Tetragonal TeMoO6 from first principles

This crystal was derived from WMoO6 (P4cc; itself made from WO3 by substitution) by replacing W by Te.

Method
Our DFT code relaxed the cell in PBEsol, with our DFT code's soft PAW datasets, plane waves to 420 eV, Gaussian smearing of 0.02 eV. A copy was also relaxed with the machine-learned potential SevenNet-l3i5, r2SCAN (our DFT code) and RPBE (VASP).

Computing times, on virtual CPUs of a shared Intel Xeon (Granite Rapids) server
Method | k-points | One run
PBEsol (our DFT code) | 5×5×3 | 70 s on 1 CPU
RPBE (VASP) | 5×5×3 | not given
r2SCAN (our DFT code) | 5×5×3 | 36 s on 1 CPU
PBE0 (VASP) | 3×3×2 | not given
SevenNet-l3i5 | n/a | 1 s on 1 CPU
One run is the wall time to compute the 16-atom cell from scratch, at fixed geometry with those k-points, plus any analysis of its bands, orbitals and charges, which differs between methods.

A machine-learned potential finds that this structure, once disturbed, distorts and gains at least 29 meV per atom. Spin-orbit coupling is left out of the properties listed below, though the crystal holds Te.

Structure
data_TeMoO6
_symmetry_space_group_name_H-M 'P4cc'
_symmetry_Int_Tables_number 103
_cell_length_a 5.223
_cell_length_b 5.223
_cell_length_c 7.713
_cell_angle_alpha 90
_cell_angle_beta 90
_cell_angle_gamma 90
loop_
_atom_site_label
_atom_site_fract_x
_atom_site_fract_y
_atom_site_fract_z
O1 0.3023 0.1933 0.2549
O2 0 0 0.4998
O3 0.5 0.5 0.0039
Mo1 0 0 0.2223
Te1 0.5 0.5 0.2544

Te has 6 O at 1.91 to 1.93 Å; Mo has 6 O at 1.72 to 2.14 Å.

Properties
Property | Method and value
Band gap (eV) | PBEsol gives 0.19, r2SCAN gives 0.77, RPBE gives 0.00
Formation energy (eV/atom) | PBEsol gives −1.368, RPBE gives −1.175
Volume per atom (Å³) | PBEsol gives 13.15, SevenNet-l3i5 gives 13.66, r2SCAN gives 13.07, RPBE gives 13.88
Harmonic-mean electron mass (m_e) | r2SCAN gives 0.385

The PBEsol gap is so narrow that the bands may be crossed or inverted. In Quantum ESPRESSO, PBEsol gives a band gap of 0.03 eV.

Stability
At 0 K, PBEsol finds it unstable, with imaginary vibration at the zone centre (down to 141i cm⁻¹).